Relaxed structures: La3PdGa3Ge2

Films of La3PdGa3Ge2 with (10-10) faces were cut to different thicknesses. Each has the bulk's composition, and bare surfaces. Indices refer to the conventional cell of the ordered crystal (P-62m). The in-plane lattice was held at the bulk's, and all atoms relaxed.

The (10-10) surface of La3PdGa3Ge2 (P-62m), 6.3 Å film, relaxed in r2SCAN:
9
Lattice="7.3317 0 0 0 4.4063 0 0 0 18.1303" pbc="T T F"
La 5.082 0 6.504
Ge 7.099 2.203 6.996
Ga 2.951 2.203 7.725
La 0.729 0 9.065
Pd 3.809 0 9.065
Ga 5.522 2.203 9.065
Ga 2.951 2.203 10.406
Ge 7.099 2.203 11.135
La 5.082 0 11.626

The (10-10) surface of La3PdGa3Ge2 (P-62m), 6.3 Å film, relaxed in PBEsol:
9
Lattice="7.2242 0 0 0 4.366 0 0 0 18.1303" pbc="T T F"
La 5.017 0 6.537
Ge 7.05 2.183 7.001
Ga 2.853 2.183 7.711
La 0.705 0 9.065
Pd 3.753 0 9.065
Ga 5.435 2.183 9.065
Ga 2.853 2.183 10.419
Ge 7.05 2.183 11.13
La 5.017 0 11.593

The (10-10) surface of La3PdGa3Ge2 (P-62m), 12.5 Å film, relaxed in r2SCAN:
18
Lattice="7.3317 0 0 0 4.4063 0 0 0 24.3866" pbc="T T F"
La 4.957 0 6.521
Ge 6.969 2.203 6.939
Ga 3.02 2.203 7.802
La 0.743 0 8.826
Ga 5.47 2.203 9.05
Pd 3.76 0 9.274
Ga 2.818 2.203 10.461
Ge 0.015 2.203 11.058
La 5.24 0 11.706
La 1.574 0 12.681
Ge 3.68 2.203 13.328
Ga 6.484 2.203 13.926
Pd 0.095 0 15.112
Ga 1.804 2.203 15.336
La 4.409 0 15.561
Ga 6.686 2.203 16.584
Ge 3.303 2.203 17.447
La 1.291 0 17.866

The (10-10) surface of La3PdGa3Ge2 (P-62m), 12.5 Å film, relaxed in PBEsol:
18
Lattice="7.2242 0 0 0 4.366 0 0 0 24.3866" pbc="T T F"
La 4.934 0 6.595
Ge 6.958 2.183 7.016
Ga 2.888 2.183 7.783
La 0.706 0 8.951
Ga 5.364 2.183 9.1
Pd 3.691 0 9.254
Ga 2.807 2.183 10.516
Ge 0.009 2.183 11.104
La 5.153 0 11.703
La 1.541 0 12.684
Ge 3.621 2.183 13.283
Ga 6.419 2.183 13.87
Pd 0.079 0 15.133
Ga 1.752 2.183 15.287
La 4.318 0 15.436
Ga 6.5 2.183 16.603
Ge 3.346 2.183 17.371
La 1.322 0 17.791

The (10-10) surface of La3PdGa3Ge2 (P-62m), 18.8 Å film, relaxed in r2SCAN:
27
Lattice="7.3317 0 0 0 4.4063 0 0 0 30.643" pbc="T T F"
La 4.954 0 6.483
Ge 6.958 2.203 6.906
Ga 2.998 2.203 7.774
La 0.731 0 8.798
Ga 5.455 2.203 9.021
Pd 3.742 0 9.217
Ga 2.8 2.203 10.443
Ge 0.018 2.203 11.028
La 5.215 0 11.627
La 1.51 0 12.684
Ge 3.643 2.203 13.234
Ga 6.552 2.203 13.938
Pd 0.081 0 15.321
La 4.372 0 15.321
Ga 1.706 2.203 15.321
Ga 6.552 2.203 16.705
Ge 3.643 2.203 17.409
La 1.51 0 17.959
La 5.215 0 19.016
Ge 0.018 2.203 19.615
Ga 2.8 2.203 20.2
Pd 3.742 0 21.426
Ga 5.455 2.203 21.622
La 0.731 0 21.845
Ga 2.998 2.203 22.869
Ge 6.958 2.203 23.737
La 4.954 0 24.16

The (10-10) surface of La3PdGa3Ge2 (P-62m), 18.8 Å film, relaxed in PBEsol:
27
Lattice="7.2242 0 0 0 4.366 0 0 0 30.643" pbc="T T F"
La 4.921 0 6.6
Ge 6.946 2.183 7.015
Ga 2.86 2.183 7.788
La 0.689 0 8.953
Ga 5.352 2.183 9.109
Pd 3.674 0 9.244
Ga 2.785 2.183 10.522
Ge 0.023 2.183 11.113
La 5.141 0 11.678
La 1.502 0 12.728
Ge 3.609 2.183 13.253
Ga 6.445 2.183 13.912
Pd 0.051 0 15.321
La 4.294 0 15.321
Ga 1.677 2.183 15.321
Ga 6.445 2.183 16.731
Ge 3.609 2.183 17.39
La 1.502 0 17.915
La 5.141 0 18.965
Ge 0.023 2.183 19.53
Ga 2.785 2.183 20.121
Pd 3.674 0 21.399
Ga 5.352 2.183 21.534
La 0.689 0 21.69
Ga 2.86 2.183 22.855
Ge 6.946 2.183 23.628
La 4.921 0 24.043
